Relaxed structures: Ga4Al2P3Sb3

The amount of Si in Ga4Al2P3Sb3 was varied, by putting it in place of one Al atom (next to 4 Sb) in cells of 36 and 24 atoms. In each cell the atoms and the lattice relaxed.

Si substituting for Al (next to 4 Sb) in Ga4Al2P3Sb3 (Cm), 16.7% Si, relaxed in r2SCAN:
36
Lattice="6.7328 -6.1765 0.0221 6.7328 6.1765 0.0221 -4.8622 0 10.511" pbc="T T T"
Sb 6.144 -4.12 1.331
Sb 6.086 0 1.345
Sb 6.144 4.12 1.331
Al 10.312 -2.049 1.781
Si 3.561 0 1.772
Al 10.312 2.049 1.781
Sb 3.038 -2.034 3.242
Sb 3.038 2.034 3.242
Sb 9.716 0 3.284
Al 7.18 -4.137 3.817
Al 7.152 0 3.848
Al 7.18 4.137 3.817
P 6.738 -2.073 5.017
P -0.026 0 4.994
P 6.738 2.073 5.017
Ga 4.399 -2.049 5.512
Ga -2.369 0 5.48
Ga 4.399 2.049 5.512
P 3.738 -4.121 6.585
P 3.746 0 6.583
P 3.738 4.121 6.585
Ga 1.348 -4.121 7.015
Ga 1.338 0 7.006
Ga 1.348 4.121 7.015
P 0.704 -2.065 8.151
P 7.458 0 8.188
P 0.704 2.065 8.151
Ga -1.652 -2.086 8.512
Ga 5.09 0 8.529
Ga -1.652 2.086 8.512
Sb 4.329 -2.04 9.936
Sb -2.357 0 9.917
Sb 4.329 2.04 9.936
Ga 1.733 -2.066 10.285
Ga 8.506 0 10.327
Ga 1.733 2.066 10.285

Si substituting for Al (next to 4 Sb) in Ga4Al2P3Sb3 (Cm), 16.7% Si, relaxed in PBEsol:
36
Lattice="6.7052 -6.1591 0.0232 6.7052 6.1591 0.0232 -4.8404 0 10.4781" pbc="T T T"
Sb 6.127 -4.109 1.327
Sb 6.067 0 1.342
Sb 6.127 4.109 1.327
Al 10.267 -2.04 1.775
Si 3.545 0 1.769
Al 10.267 2.04 1.775
Sb 3.027 -2.031 3.237
Sb 3.027 2.031 3.237
Sb 9.673 0 3.285
Al 7.146 -4.125 3.811
Al 7.111 0 3.844
Al 7.146 4.125 3.811
P 6.714 -2.069 5.01
P -0.023 0 4.986
P 6.714 2.069 5.01
Ga 4.385 -2.044 5.5
Ga -2.357 0 5.468
Ga 4.385 2.044 5.5
P 3.723 -4.109 6.564
P 3.731 0 6.561
P 3.723 4.109 6.564
Ga 1.348 -4.109 6.995
Ga 1.338 0 6.986
Ga 1.348 4.109 6.995
P 0.703 -2.059 8.118
P 0.703 2.059 8.118
P 7.433 0 8.157
Ga -1.642 -2.082 8.483
Ga 5.076 0 8.498
Ga -1.642 2.082 8.483
Sb 4.309 -2.031 9.902
Sb -2.345 0 9.885
Sb 4.309 2.031 9.902
Ga 1.719 -2.059 10.25
Ga 8.469 0 10.292
Ga 1.719 2.059 10.25

Si substituting for Al (next to 4 Sb) in Ga4Al2P3Sb3 (Cm), 25% Si, relaxed in r2SCAN:
24
Lattice="6.7366 2.0799 0.0347 0.0035 8.3078 -0.0085 1.8934 -2.0871 10.4635" pbc="T T T"
Sb 6.158 4.162 1.33
Sb 6.084 8.303 1.335
Al 3.595 4.15 1.734
Si 3.557 8.306 1.771
Sb 3.038 2.064 3.23
Sb 3.017 6.241 3.21
Al 7.189 4.134 3.82
Al 7.167 8.321 3.828
P 6.739 2.073 5.003
P 6.767 6.228 4.971
Ga 4.401 2.05 5.505
Ga 4.42 6.245 5.471
P 3.759 4.166 6.509
P 3.762 -0.02 6.56
Ga 1.361 -0.013 6.981
Ga 1.368 4.154 6.965
P 7.473 4.154 8.109
P 7.474 8.301 8.127
Ga 5.109 0.003 8.503
Ga 5.119 4.141 8.451
Sb 4.355 2.093 9.854
Sb 4.381 6.209 9.881
Ga 8.495 4.142 10.24
Ga 8.501 8.302 10.266

Si substituting for Al (next to 4 Sb) in Ga4Al2P3Sb3 (Cm), 25% Si, relaxed in PBEsol:
24
Lattice="6.7155 2.0779 0.0376 0.0068 8.2893 -0.0086 1.8912 -2.0819 10.4194" pbc="T T T"
Sb 6.149 4.154 1.327
Sb 6.071 8.285 1.332
Al 3.584 4.142 1.726
Si 3.547 8.29 1.767
Sb 3.029 2.06 3.226
Sb 3.005 6.23 3.201
Al 7.161 4.124 3.815
Al 7.138 8.305 3.82
P 6.721 2.07 4.994
P 6.752 6.215 4.957
Ga 4.414 6.237 5.447
Ga 4.392 2.046 5.493
P 3.752 -0.021 6.536
P 3.75 4.162 6.473
Ga 1.374 4.145 6.935
Ga 1.366 -0.016 6.953
P 7.458 4.148 8.065
P 7.458 8.284 8.089
Ga 5.114 4.136 8.407
Ga 5.101 0.005 8.472
Sb 4.341 2.096 9.806
Sb 4.373 6.194 9.839
Ga 8.466 4.135 10.196
Ga 8.478 8.284 10.223
